MoGa2 (P63/mmc)

This crystal was modelled from WB2 (P63/mmc) by replacing W by Mo, then replacing B by Ga.

How was it computed?
VASP relaxed the cell in r2SCAN, with PBE PAW potentials (Ga_d, Mo_sv), a 520 eV cutoff, Gaussian smearing of 0.1 eV. A copy was also relaxed with PBEsol (VASP), the machine-learned potential PET-MAD-S 1.6 and PW91 (GPAW).

Computing times, on virtual CPUs of a shared server
Method | k-points | One run
r2SCAN (VASP) | 10×10×2 | not given
r2SCAN (GPAW) | 10×10×2 | 6.3 min on 8 CPUs
PBEsol (VASP) | 10×10×2 | not given
PW91 (GPAW) | 10×10×2 | 2.2 min on 2 CPUs
PET-MAD-S 1.6 | n/a | under 1 s on 1 CPU
One run is the wall time to compute the 12-atom cell from scratch, at fixed geometry with those k-points, plus any analysis of its bands, orbitals and charges, which differs between methods.

A machine-learned potential finds that this structure, once disturbed, distorts and gains at least 280 meV per atom. The density of states is a broadened average over interpolated bands, and can be 20% or more from the value at the Fermi level itself.

What does the calculation predict?
Property | Method and value
Formation energy (eV/atom) | r2SCAN gives 0.264, PBEsol gives 0.271, PET-MAD-S 1.6 gives 0.268, PW91 gives 0.304
Volume per atom (Å³) | r2SCAN gives 16.58, PBEsol gives 16.36, PET-MAD-S 1.6 gives 16.48, PW91 gives 17.10
Bulk modulus (GPa) | PET-MAD-S 1.6 gives 137
Density of states within 0.4 eV of E_F (states/eV per atom) | r2SCAN gives 0.56, PBEsol gives 0.64, PW91 gives 0.70

It has no band gap in r2SCAN, and the states at the Fermi level are mainly Mo d.

What is known of its stability?
At 0 K, PET-MAD-S 1.6 finds it unstable, with imaginary vibration at the zone centre (down to 95i cm⁻¹). In r2SCAN it is unstable against its elements.

Where are the atoms?
data_MoGa2
_symmetry_space_group_name_H-M 'P63/mmc'
_symmetry_Int_Tables_number 194
_cell_length_a 3.901
_cell_length_b 3.901
_cell_length_c 15.095
_cell_angle_alpha 90
_cell_angle_beta 90
_cell_angle_gamma 120
loop_
_atom_site_label
_atom_site_fract_x
_atom_site_fract_y
_atom_site_fract_z
Ga1 0.6667 0.3333 0.0394
Ga2 0 0 0.25
Ga3 0.6667 0.3333 0.25
Mo1 0.3333 0.6667 0.1436